Computed properties of MgMoNi2C (P4/mmm)

This crystal was derived from MgFeNi2C (P4/mmm) by replacing Fe by Mo.

Method
Structure relaxed by PBEsol in our DFT code. Relaxed separately: the machine-learned potential PET-OMat-S and r2SCAN (our DFT code).

Computing times, on virtual CPUs of a shared Intel Xeon server
Method | k-points | One run
PBEsol (our DFT code) | 10×10×10 | 80 s on 1 CPU
r2SCAN (our DFT code) | 10×10×10 | 61 s on 1 CPU
MVS (VASP) | 10×10×10 | not given
PET-OMat-S | n/a | under 1 s on 1 CPU
PBEsol+DMFT (w2dynamics) | 16×16×14 | not given
One run is the wall time to compute the 5-atom cell from scratch, at fixed geometry with those k-points, plus any analysis of its bands, orbitals and charges, which differs between methods. DMFT's k-points and times are for primitive cells, which can have fewer atoms, and one run covers its bands and all the iterations of its loop.

The formation energy's elemental references include diamond-cubic C. Bulk MgMoNi2C was computed with parallel spins. At its relaxed geometry under PBEsol, the lower of two antiparallel starts ends about 25 meV per magnetic atom higher, and no other order was tried.

Properties
Property | PBEsol | PET-OMat-S | r2SCAN
Formation energy (eV/atom) | 0.053 | 0.036 | 0.053
Spin moment per atom (μB) | 0.26 | n/a | 0.33
Volume per atom (Å³) | 12.04 | 12.34 | 12.22
Bulk modulus (GPa) | 194 | 179 | 188

It has no band gap in PBEsol, and the states at the Fermi level are mainly Ni d and Mo d. The hybrid HSE06 in our DFT code has no result, as its electronic state failed the program's own checks. The hybrid sX-LDA in the program VASP has no result, as it failed a test of convergence. Dynamical mean-field theory (PBEsol+DMFT in w2dynamics; U = 3.2 eV and J = 0.53 eV on Mo d; U = 8.5 eV and J = 0.93 eV on Ni d) describes the paramagnet at 600 K. Such results depend on U and J. The paramagnet is a bad metal, in which d electrons of Mo scatter too strongly to form quasiparticles, so it has no mass enhancement. It has no large unscreened d moment.

Stability
At 0 K, PBEsol finds no imaginary vibration at the zone centre. In PBEsol it is unstable against its elements.

Structure
data_MgMoNi2C
_symmetry_space_group_name_H-M 'P4/mmm'
_symmetry_Int_Tables_number 123
_cell_length_a 3.844
_cell_length_b 3.844
_cell_length_c 4.076
_cell_angle_alpha 90
_cell_angle_beta 90
_cell_angle_gamma 90
loop_
_atom_site_label
_atom_site_fract_x
_atom_site_fract_y
_atom_site_fract_z
C1 0.5 0.5 0.5
Mg1 0 0 0
Mo1 0.5 0.5 0
Ni1 0 0.5 0.5